TaPt2Ga (Fm-3m)

This crystal was built from TaNi2Ga (Fm-3m) by replacing Ni by Pt.

How was it computed?
Structure relaxed by PBEsol in the program VASP. Relaxed separately: LDA (GPAW).

Computing times, on virtual CPUs of a shared Intel Xeon server
Method | k-points | One run
PBEsol (VASP) | 11×11×11 | not given
LDA (GPAW) | 11×11×11 | 69 s on 2 CPUs
One run is the wall time to compute the 4-atom cell from scratch, at fixed geometry with those k-points, plus any analysis of its bands, orbitals and charges, which differs between methods.

A machine-learned potential finds that this structure, once disturbed, distorts and gains at least 98 meV per atom. PBEsol: This metal's shear constants change too much with the k-mesh or smearing to give. The Fermi velocity is from interpolated bands, which at times puts it 10 to 20% too low. The density of states is a broadened average over interpolated bands, and can be 20% or more from the value at the Fermi level itself.

What does the calculation predict?
Formation energy (eV/atom): PBEsol gives −0.450, LDA gives −0.446
Volume per atom (Å³): PBEsol gives 15.79, LDA gives 15.44
Density of states at E_F (states/eV per atom): PBEsol gives 0.63, LDA gives 0.63
Highest phonon at Γ (cm⁻¹): PBEsol gives 146, LDA gives 149
Mean Fermi velocity (10⁵ m/s): PBEsol gives 5.2, LDA gives 5.2

It has no band gap in PBEsol, and the states at the Fermi level are mainly Pt d and Ta d.

What is known of its stability?
At 0 K, PBEsol finds it unstable against strain.

Where are the atoms?
data_TaPt2Ga
_symmetry_space_group_name_H-M 'Fm-3m'
_symmetry_Int_Tables_number 225
_cell_length_a 6.321
_cell_length_b 6.321
_cell_length_c 6.321
_cell_angle_alpha 90
_cell_angle_beta 90
_cell_angle_gamma 90
loop_
_atom_site_label
_atom_site_fract_x
_atom_site_fract_y
_atom_site_fract_z
Pt1 0.25 0.25 0.25
Ga1 0 0 0
Ta1 0 0 0.5